Relaxed structures: Y2Ni3AlSi4

One point defect at a time was put into Y2Ni3AlSi4: Si vacancy (site 1 of 3); Al interstitial. The perfect cell has 30 atoms. Its lattice was held, and the atoms relaxed.

Y2Ni3AlSi4 (P-4m2), relaxed in r2SCAN (VASP):
{"group": "P-4m2", "cell": {"a": 3.91, "c": 9.969}, "sites": [["Al", "1b", 0.5, 0.5, 0], ["Ni", "1a", 0, 0, 0], ["Ni", "2g", 0, 0.5, 0.378], ["Si", "1c", 0.5, 0.5, 0.5], ["Si", "1d", 0, 0, 0.5], ["Si", "2g", 0, 0.5, 0.1492], ["Y", "2g", 0, 0.5, 0.7393]]}

Y2Ni3AlSi4 (P-4m2), relaxed in PBEsol (VASP):
{"group": "P-4m2", "cell": {"a": 3.893, "c": 9.913}, "sites": [["Al", "1b", 0.5, 0.5, 0], ["Ni", "1a", 0, 0, 0], ["Ni", "2g", 0, 0.5, 0.3782], ["Si", "1c", 0.5, 0.5, 0.5], ["Si", "1d", 0, 0, 0.5], ["Si", "2g", 0, 0.5, 0.1502], ["Y", "2g", 0, 0.5, 0.7396]]}

A neutral Si vacancy (site 1 of 3) in Y2Ni3AlSi4 (P-4m2), 30-atom cell, relaxed in r2SCAN (VASP):
{"group": "C222", "cell": {"a": 5.529, "b": 16.587, "c": 9.969}, "sites": [["Al", "2b", 0, 0.5, 0], ["Al", "4g", 0, 0.1626, 0], ["Ni", "2a", 0, 0, 0], ["Ni", "4g", 0, 0.3351, 0], ["Ni", "4k", 0.25, 0.25, 0.3747], ["Ni", "8l", 0.2402, 0.4182, 0.6149], ["Si", "2d", 0, 0, 0.5], ["Si", "4h", 0, 0.1679, 0.5], ["Si", "4h", 0, 0.3313, 0.5], ["Si", "4k", 0.25, 0.25, 0.1458], ["Si", "8l", 0.2453, 0.4179, 0.8451], ["Y", "4k", 0.25, 0.25, 0.7393], ["Y", "8l", 0.2451, 0.084, 0.2645]]}

A neutral Si vacancy (site 1 of 3) in Y2Ni3AlSi4 (P-4m2), 30-atom cell, relaxed in PBEsol (VASP):
{"group": "C222", "cell": {"a": 5.505, "b": 16.516, "c": 9.913}, "sites": [["Al", "2b", 0, 0.5, 0], ["Al", "4g", 0, 0.1623, 0], ["Ni", "2a", 0, 0, 0], ["Ni", "4g", 0, 0.335, 0], ["Ni", "4k", 0.25, 0.25, 0.3754], ["Ni", "8l", 0.2339, 0.4203, 0.6128], ["Si", "2d", 0, 0, 0.5], ["Si", "4h", 0, 0.1664, 0.5], ["Si", "4h", 0, 0.3312, 0.5], ["Si", "4k", 0.25, 0.25, 0.1467], ["Si", "8l", 0.2445, 0.4179, 0.8432], ["Y", "4k", 0.25, 0.25, 0.7386], ["Y", "8l", 0.2433, 0.0842, 0.2635]]}

A neutral Al interstitial in Y2Ni3AlSi4 (P-4m2), 30-atom cell, relaxed in r2SCAN (VASP):
31
Lattice="3.9096 3.9096 0 -7.8193 3.9096 0 0 0 9.9692" pbc="T T T"
Al 1.953 1.999 0.01
Al -2.063 2.109 0.001
Ni 0.043 3.891 0
Ni -3.429 5.989 0.607
Si -5.913 3.844 1.461
Si 1.833 4.015 1.532
Si -2.088 4.059 1.494
Y -0.062 2.032 2.595
Y -3.95 2.03 2.675
Y -4.032 5.921 2.934
Ni -5.929 3.976 3.747
Ni -2.005 3.979 3.762
Ni 1.921 3.971 3.772
Si -1.935 2.025 4.949
Si -0.032 3.934 4.943
Si -0.025 0.119 5.005
Si 1.86 2.005 5.012
Si -3.964 3.959 4.995
Si -1.978 5.941 4.974
Ni -3.906 1.996 6.061
Ni -0.033 2.036 6.211
Ni -3.949 5.933 6.157
Y -1.921 4.012 7.285
Y 1.978 3.975 7.31
Y -5.895 3.943 7.361
Si -3.756 2.044 8.225
Si -0.026 2.136 8.419
Si -3.898 5.811 8.394
Al -0.115 0.225 9.911
Ni -3.964 3.809 9.872
Al -1.413 5.799 9.863

A neutral Al interstitial in Y2Ni3AlSi4 (P-4m2), 30-atom cell, relaxed in PBEsol (VASP):
31
Lattice="3.8928 3.8928 0 -7.7856 3.8928 0 0 0 9.9128" pbc="T T T"
Al 1.935 1.995 0.004
Al -2.036 2.111 0.009
Ni -3.465 5.966 0.629
Si -5.876 3.826 1.461
Si -2.084 4.05 1.501
Si 1.823 3.997 1.532
Y -3.932 2.02 2.649
Y -0.057 2.019 2.582
Y -4.012 5.897 2.934
Ni -5.899 3.957 3.726
Ni -1.997 3.963 3.747
Ni 1.919 3.95 3.754
Si -1.931 2.013 4.917
Si -0.028 3.919 4.909
Si -0.019 0.112 4.981
Si 1.859 1.994 4.989
Si -3.946 3.939 4.971
Si -1.967 5.916 4.951
Ni -3.888 1.983 6.029
Ni -3.93 5.906 6.125
Ni -0.033 2.028 6.165
Y -1.912 3.988 7.236
Y -5.866 3.925 7.323
Y 1.979 3.958 7.268
Si -3.727 2.023 8.183
Si -3.863 5.768 8.344
Si -0.023 2.149 8.353
Al -0.104 0.234 9.837
Ni -3.944 3.783 9.812
Al -1.458 5.775 9.772
Ni 0.035 3.89 9.91
